Relaxed structures: CdIn2Se4

In CdIn2Se4, a fraction x of the In atoms was replaced by Sc. Every composition used one cell of 7 atoms with 2 of these sites, and the atoms and the lattice relaxed.

CdIn2Se4 (P-42m), relaxed in LDA (SIESTA):
{"group": "P-42m", "cell": {"a": 5.754, "c": 5.785}, "sites": [["Cd", "1a", 0, 0, 0], ["In", "2f", 0, 0.5, 0.5], ["Se", "4n", 0.2811, 0.2811, 0.7783]]}

CdScInSe4 (P222), relaxed in PBEsol (Quantum ESPRESSO):
{"group": "P222", "cell": {"a": 5.786, "b": 5.831, "c": 5.865}, "sites": [["Cd", "1a", 0, 0, 0], ["In", "1g", 0, 0.5, 0.5], ["Sc", "1f", 0.5, 0, 0.5], ["Se", "4u", 0.2763, 0.2712, 0.2347]]}

CdScInSe4 (P222), relaxed in r2SCAN (GPAW):
{"group": "P222", "cell": {"a": 5.831, "b": 5.919, "c": 5.98}, "sites": [["Cd", "1a", 0, 0, 0], ["In", "1f", 0.5, 0, 0.5], ["Sc", "1g", 0, 0.5, 0.5], ["Se", "4u", 0.2664, 0.2692, 0.7584]]}

CdScInSe4 (P222), relaxed in LDA (SIESTA):
{"group": "P222", "cell": {"a": 5.686, "b": 5.73, "c": 5.847}, "sites": [["Cd", "1a", 0, 0, 0], ["In", "1g", 0, 0.5, 0.5], ["Sc", "1e", 0.5, 0.5, 0], ["Se", "4u", 0.283, 0.2283, 0.7259]]}

CdSc2Se4 (P-42m), relaxed in PBE (VASP):
{"group": "P-42m", "cell": {"a": 5.971, "c": 5.996}, "sites": [["Cd", "1a", 0, 0, 0], ["Sc", "2f", 0, 0.5, 0.5], ["Se", "4n", 0.2641, 0.2641, 0.7491]]}

CdSc2Se4 (P-42m), relaxed in LDA (SIESTA):
{"group": "P-42m", "cell": {"a": 5.792, "c": 5.65}, "sites": [["Cd", "1a", 0, 0, 0], ["Sc", "2f", 0, 0.5, 0.5], ["Se", "4n", 0.2756, 0.2756, 0.7628]]}
